Computed properties of In2PBr (R3m)

In2PBr was modelled from Ga2PBr (R3m; itself made from GaS by substitution) by replacing Ga by In.

The geometry is from PBE+D3(BJ) (VASP, 450 eV cutoff) under symmetry constraints. Single-point runs followed with G0W0@PBEsol (VASP) and r2SCAN (GPAW). Values from the machine-learned potential PET-OMAD-S+D3(BJ) follow a separate relaxation.

Computing times, on virtual CPUs of a shared server
Method | k-points | One run
PBE+D3(BJ) (VASP) | 9×9×9 | not given
r2SCAN (GPAW) | 9×9×9 | 19 min on 4 CPUs
HSE06@PBE (GPAW) | 5×5×5 | 15 min on 2 CPUs
G0W0@PBEsol (VASP) | 4×4×4 | not given
PET-OMAD-S+D3(BJ) | n/a | under 1 s on 1 CPU
One run is the wall time to compute the 4-atom cell from scratch, at fixed geometry with those k-points, plus any analysis of its bands, orbitals and charges, which differs between methods.

A machine-learned potential finds that this structure, once disturbed, distorts and gains at least 101 meV per atom. The G0W0@PBEsol gap is rough, as its k-mesh is coarse. The formation energy's elemental references include the Br2 molecule and orthorhombic P. In PBE+D3(BJ), the valence edge lies off the points of symmetry and was only roughly located, which at times puts the hole mass 10% or more off.

Trigonal, R3m (No. 160, hexagonal axes), with a = 4.204 Å, c = 25.220 Å
P 3a (0, 0, 0.7614)
In 3a (0, 0, 0.0709), 3a (0, 0, 0.9496)
Br 3a (0, 0, 0.2181)

Property | Method and value
Band gap (eV) | PBE+D3(BJ) gives 1.15, G0W0@PBEsol gives 1.64, r2SCAN gives 1.39
Formation energy (eV/atom) | PBE+D3(BJ) gives −0.229, PET-OMAD-S+D3(BJ) gives −0.173
Volume per atom (Å³) | PBE+D3(BJ) gives 32.17, PET-OMAD-S+D3(BJ) gives 29.87
Bulk modulus (GPa) | PBE+D3(BJ) gives 22, PET-OMAD-S+D3(BJ) gives 27
Harmonic-mean electron mass (m_e) | PBE+D3(BJ) gives 0.192
Harmonic-mean hole mass (m_e) | PBE+D3(BJ) gives 0.69

In PBE+D3(BJ) the gap is indirect; the valence edge is mainly Br p, P p and In s.

At 0 K, PBE+D3(BJ) finds no imaginary vibration at the zone centre, though PET-OMAD-S+D3(BJ) finds a vibration that is very soft or unstable.